Relaxed structures: TaPbSe2

Hydrostatic pressure was applied to TaPbSe2. The atoms and the lattice relaxed at each pressure.

TaPbSe2 (P-6m2), relaxed in PBEsol (VASP):
{"group": "P-6m2", "cell": {"a": 3.422, "c": 9.363}, "sites": [["Pb", "1e", "2/3", "1/3", 0], ["Se", "2i", "2/3", "1/3", 0.3228], ["Ta", "1b", 0, 0, 0.5]]}

TaPbSe2 (P-6m2), relaxed in revPBE (GPAW):
{"group": "P-6m2", "cell": {"a": 3.504, "c": 9.571}, "sites": [["Pb", "1e", "2/3", "1/3", 0], ["Se", "2i", "2/3", "1/3", 0.3262], ["Ta", "1b", 0, 0, 0.5]]}

TaPbSe2 (P-6m2), at 1 GPa, relaxed in PBEsol (VASP):
{"group": "P-6m2", "cell": {"a": 3.406, "c": 9.322}, "sites": [["Pb", "1e", "2/3", "1/3", 0], ["Se", "2i", "2/3", "1/3", 0.3217], ["Ta", "1b", 0, 0, 0.5]]}

TaPbSe2 (P-6m2), at 1 GPa, relaxed in revPBE (GPAW):
{"group": "P-6m2", "cell": {"a": 3.484, "c": 9.513}, "sites": [["Pb", "1e", "2/3", "1/3", 0], ["Se", "2i", "2/3", "1/3", 0.3248], ["Ta", "1b", 0, 0, 0.5]]}

TaPbSe2 (P-6m2), at 1 GPa, relaxed in r2SCAN (VASP):
{"group": "P-6m2", "cell": {"a": 3.454, "c": 9.374}, "sites": [["Pb", "1e", "2/3", "1/3", 0], ["Se", "2i", "2/3", "1/3", 0.3239], ["Ta", "1b", 0, 0, 0.5]]}

TaPbSe2 (P-6m2), at 1 GPa, relaxed in PBE (CP2K):
{"group": "P-6m2", "cell": {"a": 3.464, "c": 9.451}, "sites": [["Pb", "1e", "2/3", "1/3", 0], ["Se", "2i", "2/3", "1/3", 0.3241], ["Ta", "1b", 0, 0, 0.5]]}

TaPbSe2 (P-6m2), at 2 GPa, relaxed in PBEsol (VASP):
{"group": "P-6m2", "cell": {"a": 3.39, "c": 9.284}, "sites": [["Pb", "1e", "2/3", "1/3", 0], ["Se", "2i", "2/3", "1/3", 0.3207], ["Ta", "1b", 0, 0, 0.5]]}

TaPbSe2 (P-6m2), at 2 GPa, relaxed in revPBE (GPAW):
{"group": "P-6m2", "cell": {"a": 3.466, "c": 9.464}, "sites": [["Pb", "1e", "2/3", "1/3", 0], ["Se", "2i", "2/3", "1/3", 0.3235], ["Ta", "1b", 0, 0, 0.5]]}

TaPbSe2 (P-6m2), at 2 GPa, relaxed in r2SCAN (VASP):
{"group": "P-6m2", "cell": {"a": 3.437, "c": 9.336}, "sites": [["Pb", "1e", "2/3", "1/3", 0], ["Se", "2i", "2/3", "1/3", 0.3228], ["Ta", "1b", 0, 0, 0.5]]}

TaPbSe2 (P-6m2), at 2 GPa, relaxed in PBE (CP2K):
{"group": "P-6m2", "cell": {"a": 3.447, "c": 9.406}, "sites": [["Pb", "1e", "2/3", "1/3", 0], ["Se", "2i", "2/3", "1/3", 0.323], ["Ta", "1b", 0, 0, 0.5]]}

TaPbSe2 (P-6m2), at 3 GPa, relaxed in PBEsol (VASP):
{"group": "P-6m2", "cell": {"a": 3.375, "c": 9.25}, "sites": [["Pb", "1e", "2/3", "1/3", 0], ["Se", "2i", "2/3", "1/3", 0.3197], ["Ta", "1b", 0, 0, 0.5]]}

TaPbSe2 (P-6m2), at 3 GPa, relaxed in revPBE (GPAW):
{"group": "P-6m2", "cell": {"a": 3.448, "c": 9.419}, "sites": [["Pb", "1e", "2/3", "1/3", 0], ["Se", "2i", "2/3", "1/3", 0.3224], ["Ta", "1b", 0, 0, 0.5]]}

TaPbSe2 (P-6m2), at 3 GPa, relaxed in r2SCAN (VASP):
{"group": "P-6m2", "cell": {"a": 3.421, "c": 9.301}, "sites": [["Pb", "1e", "2/3", "1/3", 0], ["Se", "2i", "2/3", "1/3", 0.3218], ["Ta", "1b", 0, 0, 0.5]]}

TaPbSe2 (P-6m2), at 3 GPa, relaxed in PBE (CP2K):
{"group": "P-6m2", "cell": {"a": 3.43, "c": 9.366}, "sites": [["Pb", "1e", "2/3", "1/3", 0], ["Se", "2i", "2/3", "1/3", 0.3219], ["Ta", "1b", 0, 0, 0.5]]}

TaPbSe2 (P-6m2), at 4 GPa, relaxed in PBEsol (VASP):
{"group": "P-6m2", "cell": {"a": 3.361, "c": 9.219}, "sites": [["Pb", "1e", "2/3", "1/3", 0], ["Se", "2i", "2/3", "1/3", 0.3189], ["Ta", "1b", 0, 0, 0.5]]}

TaPbSe2 (P-6m2), at 4 GPa, relaxed in revPBE (GPAW):
{"group": "P-6m2", "cell": {"a": 3.432, "c": 9.38}, "sites": [["Pb", "1e", "2/3", "1/3", 0], ["Se", "2i", "2/3", "1/3", 0.3213], ["Ta", "1b", 0, 0, 0.5]]}

TaPbSe2 (P-6m2), at 4 GPa, relaxed in r2SCAN (VASP):
{"group": "P-6m2", "cell": {"a": 3.406, "c": 9.269}, "sites": [["Pb", "1e", "2/3", "1/3", 0], ["Se", "2i", "2/3", "1/3", 0.3209], ["Ta", "1b", 0, 0, 0.5]]}

TaPbSe2 (P-6m2), at 4 GPa, relaxed in PBE (CP2K):
{"group": "P-6m2", "cell": {"a": 3.415, "c": 9.33}, "sites": [["Pb", "1e", "2/3", "1/3", 0], ["Se", "2i", "2/3", "1/3", 0.3209], ["Ta", "1b", 0, 0, 0.5]]}
